Relaxed structures: Ba2YNbO6

One point defect at a time was put into Ba2YNbO6: Ba vacancy; Y-on-Ba antisite. The perfect cell has 30 atoms. Its lattice was held, and the atoms relaxed.

A neutral Ba vacancy in Ba2YNbO6 (Fm-3m), 30-atom cell, spin-polarized, relaxed in PBE (Quantum ESPRESSO):
{"group": "I-4m2", "cell": {"a": 6.016, "c": 25.524}, "sites": [["Ba", "2c", 0, 0.5, 0.25], ["Ba", "4f", 0, 0.5, 0.0841], ["Ba", "4f", 0, 0.5, 0.5876], ["Nb", "2a", 0, 0, 0], ["Nb", "4e", 0, 0, 0.331], ["O", "4e", 0, 0, 0.0786], ["O", "4e", 0, 0, 0.2562], ["O", "4e", 0, 0, 0.4133], ["O", "8g", 0.2353, 0.2353, 0], ["O", "16j", 0.2286, 0.2417, 0.3382], ["Y", "2b", 0, 0, 0.5], ["Y", "4e", 0, 0, 0.1692]]}

A neutral Y-on-Ba antisite in Ba2YNbO6 (Fm-3m), 30-atom cell, relaxed in PBE (Quantum ESPRESSO):
{"group": "I-4m2", "cell": {"a": 6.016, "c": 25.524}, "sites": [["Ba", "2c", 0, 0.5, 0.25], ["Ba", "4f", 0, 0.5, 0.0795], ["Ba", "4f", 0, 0.5, 0.5854], ["Nb", "2a", 0, 0, 0], ["Nb", "4e", 0, 0, 0.3304], ["O", "4e", 0, 0, 0.0793], ["O", "4e", 0, 0, 0.253], ["O", "4e", 0, 0, 0.4097], ["O", "8g", 0.2375, 0.2375, 0], ["O", "16j", 0.2281, 0.2467, 0.6734], ["Y", "2b", 0, 0, 0.5], ["Y", "2d", 0, 0.5, 0.75], ["Y", "4e", 0, 0, 0.1676]]}
